Relaxed structures: Co2PtPd

Films of Co2PtPd with (110) faces were cut to different thicknesses. Each has the bulk's composition, and bare surfaces. Indices refer to the conventional cell of the ordered crystal (Pmmm). On the tetragonal axes of the simpler crystal in which Pd and Pt aren't told apart, (110) is of the type {101}. The in-plane lattice was held at the bulk's, and all atoms relaxed.

The (110) surface of Co2PtPd (Pmmm), 4.4 Å film, spin-polarized, relaxed in PBE (VASP):
8
Lattice="5.3639 0 0 0 4.5935 0 0 0 15.176" pbc="T T F"
Pd 0 0.776 6.441
Pt 2.682 0.79 6.487
Co 1.381 3.014 6.623
Co 3.983 3.014 6.623
Co 1.381 1.488 8.553
Co 3.983 1.488 8.553
Pd 0 3.726 8.735
Pt 2.682 3.712 8.689

The (110) surface of Co2PtPd (Pmmm), 6.5 Å film, spin-polarized, relaxed in PBE (VASP):
12
Lattice="5.3639 0 0 0 4.5935 0 0 0 17.3519" pbc="T T F"
Pd 0 0.788 6.47
Pt 2.682 0.779 6.536
Co 1.388 2.999 6.587
Co 3.975 2.999 6.587
Co 1.325 1.47 8.676
Co 4.039 1.47 8.676
Pd 0 3.767 8.676
Pt 2.682 3.767 8.676
Pt 2.682 2.161 10.816
Co 1.388 4.535 10.765
Co 3.975 4.535 10.765
Pd 0 2.152 10.882

The (110) surface of Co2PtPd (Pmmm), 8.7 Å film, spin-polarized, relaxed in PBE (VASP):
16
Lattice="5.3639 0 0 0 4.5935 0 0 0 19.5279" pbc="T T F"
Pd 0 0.778 6.43
Pt 2.682 0.754 6.506
Co 1.395 2.997 6.61
Co 3.969 2.997 6.61
Co 1.339 1.532 8.578
Co 4.025 1.532 8.578
Pd 0 3.834 8.712
Pt 2.682 3.827 8.737
Pd 0 2.138 10.816
Pt 2.682 2.145 10.791
Co 1.339 4.44 10.95
Co 4.025 4.44 10.95
Co 1.395 2.975 12.918
Co 3.969 2.975 12.918
Pt 2.682 0.625 13.022
Pd 0 0.6 13.098
